Ba2Mg4AgAuSi2 (Amm2)

Ba2Mg4AgAuSi2 was built from BaMg2AuSi (I4mm) by replacing 50% of the Au by Ag in an ordered pattern.

Structure relaxed by r2SCAN in the program VASP. Also run on that structure: the hybrid HSE06 (VASP). Relaxed separately: PBEsol (GPAW) and the machine-learned potential PET-MAD-S 1.6.

Computing times, on virtual CPUs of a shared Intel Xeon server
Method | k-points | One run
r2SCAN (VASP) | 6×5×6 | not given
r2SCAN (GPAW) | 6×5×6 | 4.5 min on 8 CPUs
PBEsol (GPAW) | 6×5×6 | 2.4 min on 6 CPUs
r2SCAN+rVV10 (VASP) | 6×5×6 | not given
MS-PBEl (VASP) | 6×5×6 | not given
HSE06 (VASP) | 6×6×6 | not given
HSEsol (VASP) | 6×6×6 | not given
PET-MAD-S 1.6 | n/a | under 1 s on 1 CPU
One run is the wall time to compute the 10-atom cell from scratch, at fixed geometry with those k-points, plus any analysis of its bands, orbitals and charges, which differs between methods. HSE06 (VASP) takes its exact exchange from every second k-point along each axis. HSEsol (VASP) takes its exact exchange from every second k-point along each axis.

HSE06 tends to make a metal's bands too wide and its moments too large, so a GGA is often nearer to measurement. The density of states is a broadened average over interpolated bands, and can be 20% or more from the value at the Fermi level itself.

The crystal is orthorhombic (Amm2). Its primitive cell in fractional coordinates:
a, b, c = 6.489, 6.483, 6.72 Å; α, β, γ = 90°, 118.87°, 90°
Mg 0.0086 0.7552 0.5218
Mg 0.5132 0.2448 0.5218
Mg 0.5132 0.7552 0.5218
Mg 0.0086 0.2448 0.5218
Si 0.3968 0 0.7937
Si 0.889 0.5 0.778
Ba 0.0001 0 0.0003
Ba 0.5008 0.5 0.0016
Ag 0.1145 0.5 0.229
Au 0.6181 0 0.2361

Method | Formation energy (eV/atom) | Volume per atom (Å³) | Bulk modulus (GPa) | Density of states within 0.4 eV of E_F (states/eV per atom)
r2SCAN | −0.429 | 24.76 | n/a | 0.41
HSE06 | n/a | n/a | n/a | 0.36
PBEsol | −0.404 | 24.21 | n/a | 0.43
PET-MAD-S 1.6 | −0.443 | 24.80 | 45 | n/a

It has no band gap in r2SCAN. It has none in HSE06 or HSEsol either.

At 0 K, PET-MAD-S 1.6 finds no imaginary vibration in a supercell of 80 atoms.